Relaxed structures: ZrS2

In ZrS2, every Zr atom was replaced by Ti or Hf. Each began in the structure of ZrS2, and the atoms and the lattice relaxed within its symmetry.

ZrS2 (C2/m), relaxed in r2SCAN (our DFT code):
{"group": "C2/m", "cell": {"a": 18.899, "b": 3.714, "c": 5.951, "beta": 90.73}, "sites": [["S", "4i", 0.0554, 0.5, 0.2332], ["S", "4i", 0.1114, 0, 0.7436], ["S", "4i", 0.219, 0, 0.2683], ["Zr", "2a", 0, 0, 0], ["Zr", "4i", 0.1651, 0.5, 0.5094]]}

ZrS2 (C2/m), relaxed in PBEsol (our DFT code):
{"group": "C2/m", "cell": {"a": 18.786, "b": 3.65, "c": 5.816, "beta": 91.16}, "sites": [["S", "4i", 0.0541, 0.5, 0.245], ["S", "4i", 0.1136, 0, 0.7565], ["S", "4i", 0.2173, 0, 0.2607], ["Zr", "2a", 0, 0, 0], ["Zr", "4i", 0.1665, 0.5, 0.5139]]}

ZrS2 (C2/m), relaxed in r2SCAN+D3(BJ) (our DFT code):
{"group": "C2/m", "cell": {"a": 18.875, "b": 3.695, "c": 5.84, "beta": 90.82}, "sites": [["S", "4i", 0.0538, 0.5, 0.242], ["S", "4i", 0.1131, 0, 0.7521], ["S", "4i", 0.2185, 0, 0.2625], ["Zr", "2a", 0, 0, 0], ["Zr", "4i", 0.1657, 0.5, 0.5106]]}

ZrS2 (C2/m), relaxed in optB88-vdW (CP2K):
{"group": "C2/m", "cell": {"a": 19.031, "b": 3.701, "c": 5.814, "beta": 91.04}, "sites": [["S", "4i", 0.0523, 0.5, 0.2507], ["S", "4i", 0.1149, 0, 0.7606], ["S", "4i", 0.2176, 0, 0.2577], ["Zr", "2a", 0, 0, 0], ["Zr", "4i", 0.1664, 0.5, 0.5134]]}

TiS2 (C2/m), relaxed in r2SCAN (our DFT code):
{"group": "C2/m", "cell": {"a": 18.011, "b": 3.428, "c": 5.66, "beta": 90.8}, "sites": [["S", "4i", 0.0564, 0.5, 0.2319], ["S", "4i", 0.1108, 0, 0.7368], ["S", "4i", 0.2197, 0, 0.2606], ["Ti", "2a", 0, 0, 0], ["Ti", "4i", 0.1682, 0.5, 0.5117]]}

TiS2 (C2/m), relaxed in PBEsol (our DFT code):
{"group": "C2/m", "cell": {"a": 17.897, "b": 3.358, "c": 5.456, "beta": 91.1}, "sites": [["S", "4i", 0.0548, 0.5, 0.2503], ["S", "4i", 0.1133, 0, 0.7537], ["S", "4i", 0.218, 0, 0.2468], ["Ti", "2a", 0, 0, 0], ["Ti", "4i", 0.1701, 0.5, 0.5143]]}

TiS2 (C2/m), relaxed in r2SCAN+D3(BJ) (our DFT code):
{"group": "C2/m", "cell": {"a": 17.96, "b": 3.408, "c": 5.541, "beta": 90.94}, "sites": [["S", "4i", 0.0549, 0.5, 0.2421], ["S", "4i", 0.1125, 0, 0.7466], ["S", "4i", 0.2189, 0, 0.2546], ["Ti", "2a", 0, 0, 0], ["Ti", "4i", 0.1687, 0.5, 0.513]]}

TiS2 (C2/m), relaxed in optB88-vdW (CP2K):
{"group": "C2/m", "cell": {"a": 18.117, "b": 3.424, "c": 5.558, "beta": 91.01}, "sites": [["S", "4i", 0.0542, 0.5, 0.2463], ["S", "4i", 0.1132, 0, 0.7499], ["S", "4i", 0.2185, 0, 0.2522], ["Ti", "2a", 0, 0, 0], ["Ti", "4i", 0.1694, 0.5, 0.5144]]}

HfS2 (C2/m), relaxed in r2SCAN (our DFT code):
{"group": "C2/m", "cell": {"a": 18.679, "b": 3.678, "c": 5.914, "beta": 90.41}, "sites": [["Hf", "2a", 0, 0, 0], ["Hf", "4i", 0.165, 0.5, 0.5056], ["S", "4i", 0.0558, 0.5, 0.231], ["S", "4i", 0.1107, 0, 0.7396], ["S", "4i", 0.2199, 0, 0.2667]]}

HfS2 (C2/m), relaxed in PBEsol (our DFT code):
{"group": "C2/m", "cell": {"a": 18.589, "b": 3.621, "c": 5.797, "beta": 90.82}, "sites": [["Hf", "2a", 0, 0, 0], ["Hf", "4i", 0.1662, 0.5, 0.5097], ["S", "4i", 0.0543, 0.5, 0.2425], ["S", "4i", 0.1129, 0, 0.7516], ["S", "4i", 0.2184, 0, 0.2594]]}

HfS2 (C2/m), relaxed in r2SCAN+D3(BJ) (our DFT code):
{"group": "C2/m", "cell": {"a": 18.657, "b": 3.659, "c": 5.818, "beta": 90.55}, "sites": [["Hf", "2a", 0, 0, 0], ["Hf", "4i", 0.1654, 0.5, 0.5071], ["S", "4i", 0.0543, 0.5, 0.2391], ["S", "4i", 0.1124, 0, 0.7476], ["S", "4i", 0.2193, 0, 0.2618]]}

HfS2 (C2/m), relaxed in optB88-vdW (CP2K):
{"group": "C2/m", "cell": {"a": 18.761, "b": 3.661, "c": 5.777, "beta": 90.72}, "sites": [["Hf", "2a", 0, 0, 0], ["Hf", "4i", 0.166, 0.5, 0.5092], ["S", "4i", 0.0526, 0.5, 0.247], ["S", "4i", 0.1142, 0, 0.7552], ["S", "4i", 0.2186, 0, 0.2578]]}

TiS2 (C2/m), held on the lattice of ZrS2, relaxed in r2SCAN (our DFT code):
{"group": "C2/m", "cell": {"a": 18.897, "b": 3.714, "c": 5.953, "beta": 90.71}, "sites": [["S", "4i", 0.0586, 0.5, 0.1979], ["S", "4i", 0.1078, 0, 0.7059], ["S", "4i", 0.2211, 0, 0.2912], ["Ti", "2a", 0, 0, 0], ["Ti", "4i", 0.1672, 0.5, 0.5137]]}

TiS2 (C2/m), held on the lattice of ZrS2, relaxed in PBEsol (our DFT code):
{"group": "C2/m", "cell": {"a": 18.786, "b": 3.65, "c": 5.816, "beta": 91.16}, "sites": [["S", "4i", 0.059, 0.5, 0.2046], ["S", "4i", 0.1076, 0, 0.7122], ["S", "4i", 0.2199, 0, 0.2862], ["Ti", "2a", 0, 0, 0], ["Ti", "4i", 0.1675, 0.5, 0.5134]]}

TiS2 (C2/m), held on the lattice of ZrS2, relaxed in r2SCAN+D3(BJ) (our DFT code):
{"group": "C2/m", "cell": {"a": 18.876, "b": 3.695, "c": 5.84, "beta": 90.82}, "sites": [["S", "4i", 0.0581, 0.5, 0.2043], ["S", "4i", 0.1085, 0, 0.7116], ["S", "4i", 0.2208, 0, 0.2857], ["Ti", "2a", 0, 0, 0], ["Ti", "4i", 0.1674, 0.5, 0.5135]]}

TiS2 (C2/m), held on the lattice of ZrS2, relaxed in optB88-vdW (CP2K):
{"group": "C2/m", "cell": {"a": 19.031, "b": 3.701, "c": 5.814, "beta": 91.03}, "sites": [["S", "4i", 0.0573, 0.5, 0.2103], ["S", "4i", 0.1098, 0, 0.7169], ["S", "4i", 0.2203, 0, 0.2798], ["Ti", "2a", 0, 0, 0], ["Ti", "4i", 0.1685, 0.5, 0.5163]]}
